Crystal record: Sn5PbAs6 (Cm)

This crystal was built from GeAs (C2/m) by replacing 83.3% of the Ge by Sn in an ordered pattern, then replacing Ge by Pb.

Method
The geometry is from r2SCAN+D3(BJ) (500 eV cutoff) under symmetry constraints. Values from the hybrid HSE06+D3(BJ) and rVV10 follow a separate relaxation.

Computing times, on virtual CPUs of a shared AMD EPYC server
Method | k-points | One run
r2SCAN+D3(BJ) | 7×7×3 | 2.4 min on 2 CPUs
rVV10 | 7×7×3 | 2.5 min on 1 CPU
r2SCAN+rVV10 | 7×7×3 | 1.7 min on 2 CPUs
HISS | 4×4×2 | 2.1 min on 2 CPUs
HSE06+D3(BJ) | 4×4×2 | 1.7 min on 2 CPUs
One run is the wall time to compute the 12-atom cell from scratch, at fixed geometry with those k-points, plus any analysis of its bands, orbitals and charges, which differs between methods. Semilocal runs correct the energies, forces and stresses of HSE06+D3(BJ) for a coarse k-mesh, and a single run's time leaves them out.

Spin-orbit coupling is left out of the properties listed below, though the crystal holds Pb. HSE06+D3(BJ): In tests on layered crystals, this functional made a layer's own lattice about 1% too small, and put the layers about 3% too close. The HSE06+D3(BJ) k-mesh is coarse, which can put its gap about 0.1 eV off.

Properties
Property | r2SCAN+D3(BJ) | HSE06+D3(BJ) | rVV10
Band gap (eV) | 0.04 | 0.26 | 0.00
Formation energy (eV/atom) | −0.042 | −0.023 | −0.011
Volume per atom (Å³) | 28.05 | 26.12 | 29.60
Bulk modulus (GPa) | n/a | n/a | 34
Shear modulus (GPa) | n/a | n/a | 18
Highest TO phonon at Γ (cm⁻¹) | 229 | n/a | 206

Stability
At 0 K, r2SCAN+D3(BJ) finds no imaginary vibration at the zone centre.

Structure
The crystal is monoclinic (Cm). Its primitive cell in extended XYZ format, in Å:
12
Lattice="0 -4.0873 0 -8.2592 2.0436 -0.5029 1.9863 0 -9.8503" pbc="T T T"
Sn -5.21 -2.044 -9.367
Sn -0.999 0 -0.971
Sn -2.625 0 -7.327
Sn -1.148 -2.044 -4.43
Sn -5.112 0 -5.948
Pb -3.684 -2.044 -3.015
As -6.44 -2.044 -7.004
As 0.18 0 -3.377
As -0.956 -2.044 -7.072
As -5.452 0 -3.329
As -2.624 -2.044 -0.483
As -3.567 0 -9.795